Relaxed structures: MnBiS2Cl

One point defect at a time was put into MnBiS2Cl: Cl vacancy; Bi-on-Mn antisite; S-on-Bi antisite. The perfect cell has 40 atoms. Its lattice was held, and the atoms relaxed.

MnBiS2Cl (Pnma), spin-polarized, not the ground state, relaxed in r2SCAN:
{"group": "Pnma", "cell": {"a": 9.461, "b": 3.887, "c": 12.366}, "sites": [["Bi", "4c", 0.1993, 0.75, 0.0313], ["Cl", "4c", 0.0626, 0.75, 0.386], ["Mn", "4c", 0.0025, 0.25, 0.259], ["S", "4c", 0.052, 0.25, 0.8833], ["S", "4c", 0.2488, 0.25, 0.1772]]}

A neutral Cl vacancy in MnBiS2Cl (Pnma), 40-atom cell, spin-polarized, not the ground state, relaxed in r2SCAN:
39
Lattice="0 -7.7744 0 9.461 0 0 0 3.8872 12.3664" pbc="T T T"
Bi 7.538 -4.837 0.349
Bi 7.538 -0.994 0.349
S 0.508 -4.846 1.442
Cl 4.226 -4.834 1.384
S 0.508 -0.985 1.442
Cl 4.226 -0.997 1.384
S 7.126 -6.803 2.171
S 7.141 -2.915 2.184
Mn 4.78 -6.803 2.989
Mn 4.767 -2.915 2.996
Mn 9.454 -2.915 3.194
Mn 9.423 0.972 3.176
S 2.39 0.972 3.904
S 2.397 -2.915 3.954
S 5.228 -4.876 4.764
Cl 8.903 -4.86 4.782
S 5.228 -0.954 4.764
Cl 8.903 -0.971 4.782
Bi 2.803 -4.879 5.711
Bi 2.803 -0.952 5.711
Bi 6.672 -2.915 6.588
Bi 6.614 0.972 6.665
S 4.212 -2.915 7.523
Cl 0.572 -2.915 7.614
Cl 0.543 0.972 7.629
S 4.251 0.972 7.754
S 7.044 -4.846 8.453
S 7.044 -0.985 8.453
Mn 0.039 -4.857 9.213
Mn 4.636 -4.698 9.218
Mn 4.636 -1.133 9.218
Mn 0.039 -0.974 9.213
S 2.387 -0.938 10.23
S 2.387 2.881 10.23
Cl 5.275 -2.915 10.911
S 8.993 -2.915 10.93
S 8.912 0.972 10.948
Bi 1.919 -2.915 11.996
Bi 1.831 0.972 12.134

A neutral Cl vacancy in MnBiS2Cl (Pnma), 40-atom cell, spin-polarized, not the ground state, relaxed in PBEsol:
39
Lattice="0 -7.6656 0 9.2321 0 0 0 3.8328 12.1295" pbc="T T T"
Bi 7.321 -4.798 0.306
Bi 7.321 -0.951 0.306
Cl 4.097 -4.757 1.327
Cl 4.097 -0.992 1.327
S 0.475 -4.801 1.439
S 0.475 -0.948 1.439
S 6.919 -6.707 2.174
S 6.944 -2.875 2.163
Mn 4.629 -6.707 2.972
Mn 4.628 -2.875 2.962
Mn 9.22 -2.875 3.117
Mn 9.193 0.958 3.106
S 2.312 0.958 3.824
S 2.317 -2.875 3.869
S 5.104 -4.8 4.657
Cl 8.67 -4.789 4.72
Cl 8.67 -0.96 4.72
S 5.104 -0.949 4.657
Bi 2.686 -4.812 5.695
Bi 2.686 -0.937 5.695
Bi 6.558 -2.875 6.384
Bi 6.502 0.958 6.447
S 4.103 -2.875 7.39
Cl 0.573 -2.875 7.455
Cl 0.548 0.958 7.455
S 4.136 0.958 7.582
S 6.891 -4.786 8.303
S 6.891 -0.963 8.303
Mn 4.545 -4.634 9.011
Mn 4.545 -1.115 9.011
Mn 0.042 -4.789 9.051
Mn 0.042 -0.96 9.051
S 2.358 -0.922 10.008
S 2.358 2.839 10.008
Cl 5.178 -2.875 10.725
S 8.786 -2.875 10.707
S 8.721 0.958 10.712
Bi 1.939 -2.875 11.833
Bi 1.857 0.958 11.916

A neutral Bi-on-Mn antisite in MnBiS2Cl (Pnma), 40-atom cell, spin-polarized, not the ground state, relaxed in r2SCAN:
40
Lattice="0 -7.7744 0 9.461 0 0 0 3.8872 12.3664" pbc="T T T"
Bi 7.571 -4.808 0.237
Bi 7.571 -1.023 0.237
S 0.433 -4.847 1.422
Cl 4.041 -4.845 1.408
S 0.433 -0.983 1.422
Cl 4.041 -0.986 1.408
S 6.84 -6.803 1.931
S 7.101 -2.915 2.117
Mn 4.741 -2.915 2.937
Mn 4.603 -6.803 2.997
Mn 0.078 -2.915 3.065
Bi 8.934 0.972 3.574
S 2.475 -2.915 3.983
S 2.368 0.972 4.067
S 5.285 -4.891 4.723
S 5.285 -0.94 4.723
Cl 8.994 -4.482 4.966
Cl 8.994 -1.349 4.966
Bi 2.915 -4.854 5.82
Bi 2.915 -0.977 5.82
Bi 6.649 0.972 6.469
Bi 6.646 -2.915 6.636
Cl 0.606 0.972 7.546
S 4.241 0.972 7.645
Cl 0.717 -2.915 7.682
S 4.256 -2.915 7.652
S 7.119 -4.873 8.379
S 7.119 -0.958 8.379
Mn 0.058 -4.859 9.137
Mn 0.058 -0.972 9.137
Mn 4.763 -0.957 9.361
Mn 4.763 2.901 9.361
S 2.366 -0.965 10.201
S 2.366 2.908 10.201
Cl 5.315 -2.915 10.941
S 8.977 -2.915 10.917
S 9.001 0.972 10.875
Cl 5.327 0.972 10.969
Bi 1.888 -2.915 12.002
Bi 1.904 0.972 12.01

A neutral Bi-on-Mn antisite in MnBiS2Cl (Pnma), 40-atom cell, spin-polarized, not the ground state, relaxed in PBEsol:
40
Lattice="0 -7.6656 0 9.2321 0 0 0 3.8328 12.1295" pbc="T T T"
Bi 7.291 -4.739 0.156
Bi 7.291 -1.011 0.156
Cl 3.96 -4.773 1.381
S 0.44 -4.742 1.385
S 0.44 -1.007 1.385
Cl 3.96 -0.976 1.381
S 6.684 -6.707 1.903
S 6.9 -2.875 2.088
Mn 4.6 -2.875 2.947
Mn 4.609 -6.707 3.017
Mn 9.224 -2.875 3.038
Bi 9.042 0.958 3.19
S 2.328 -2.875 3.914
S 2.422 0.958 3.967
S 5.138 -4.79 4.648
S 5.138 -0.959 4.648
Cl 8.652 -4.514 4.869
Cl 8.652 -1.236 4.869
Bi 2.766 -4.758 5.807
Bi 2.766 -0.992 5.807
Bi 6.518 -2.875 6.416
Bi 6.536 0.958 6.389
Cl 0.579 0.958 7.395
Cl 0.647 -2.875 7.507
S 4.125 -2.875 7.522
S 4.15 0.958 7.518
S 6.937 -4.804 8.27
S 6.937 -0.945 8.27
Mn 0.04 -4.791 9.001
Mn 0.04 -0.958 9.001
Mn 4.638 -0.958 9.154
Mn 4.638 2.874 9.154
S 2.331 -0.955 9.953
S 2.331 2.871 9.953
S 8.767 -2.875 10.699
S 8.829 0.958 10.681
Cl 5.172 -2.875 10.763
Cl 5.168 0.958 10.795
Bi 1.933 -2.875 11.804
Bi 2.024 0.958 11.788

A neutral S-on-Bi antisite in MnBiS2Cl (Pnma), 40-atom cell, spin-polarized, not the ground state, relaxed in r2SCAN:
40
Lattice="0 -7.7744 0 9.461 0 0 0 3.8872 12.3664" pbc="T T T"
Bi 7.57 -4.868 0.395
Bi 7.57 -0.963 0.395
Cl 4.072 -4.694 1.249
Cl 4.072 -1.137 1.249
S 0.484 -4.858 1.438
S 0.484 -0.972 1.438
S 7.08 -6.803 2.247
S 7.066 -2.915 2.166
Mn 4.553 -2.915 2.808
Mn 9.356 -2.915 3.177
Mn 9.457 0.972 3.195
S 2.261 -2.915 3.861
S 2.547 0.972 3.925
Mn 5.217 0.972 3.904
S 5.132 -4.536 4.576
S 5.132 -1.295 4.576
Cl 8.952 -4.866 4.749
Cl 8.952 -0.965 4.749
Bi 2.768 -4.831 5.685
Bi 2.768 -1 5.685
S 6.035 0.972 6.224
Bi 6.829 -2.915 6.889
S 4.327 0.972 7.333
Cl 0.538 -2.915 7.625
S 4.319 -2.915 7.72
Cl 0.702 0.972 7.667
S 7.103 -4.848 8.579
S 7.103 -0.983 8.579
Mn 9.442 -0.943 9.221
Mn 9.442 2.886 9.221
Mn 4.816 -4.762 9.403
Mn 4.816 -1.068 9.403
S 2.367 -0.976 10.127
S 2.367 2.919 10.127
Cl 5.233 0.972 10.798
S 9.042 -2.915 10.95
S 8.99 0.972 10.945
Cl 5.234 -2.915 11.085
Bi 1.972 -2.915 11.979
Bi 1.971 0.972 11.986

A neutral S-on-Bi antisite in MnBiS2Cl (Pnma), 40-atom cell, spin-polarized, not the ground state, relaxed in PBEsol:
40
Lattice="0 -7.6656 0 9.2321 0 0 0 3.8328 12.1295" pbc="T T T"
Bi 7.318 -4.808 0.344
Bi 7.318 -0.941 0.344
Cl 3.989 -4.615 1.22
Cl 3.989 -1.134 1.22
S 0.471 -4.784 1.424
S 0.471 -0.965 1.424
S 6.868 -2.875 2.166
S 6.895 -6.707 2.255
Mn 4.449 -2.875 2.79
Mn 9.136 -2.875 3.087
Mn 0.02 0.958 3.117
S 2.215 -2.875 3.741
S 2.524 0.958 3.816
Mn 5.116 0.958 3.913
S 5.03 -4.449 4.478
S 5.03 -1.3 4.478
Cl 8.766 -4.784 4.675
Cl 8.766 -0.965 4.675
Bi 2.658 -4.766 5.629
Bi 2.658 -0.984 5.629
S 5.952 0.958 6.098
Bi 6.671 -2.875 6.668
S 4.232 0.958 7.228
Cl 0.525 -2.875 7.473
Cl 0.708 0.958 7.509
S 4.179 -2.875 7.563
S 6.932 -4.79 8.415
S 6.932 -0.96 8.415
Mn 9.203 -0.931 9.065
Mn 9.203 2.847 9.065
Mn 4.681 -4.72 9.175
Mn 4.681 -1.029 9.175
S 2.308 -0.965 9.904
S 2.308 2.881 9.904
Cl 5.109 0.958 10.608
S 8.803 -2.875 10.732
S 8.74 0.958 10.712
Cl 5.096 -2.875 10.863
Bi 1.972 -2.875 11.792
Bi 1.953 0.958 11.797
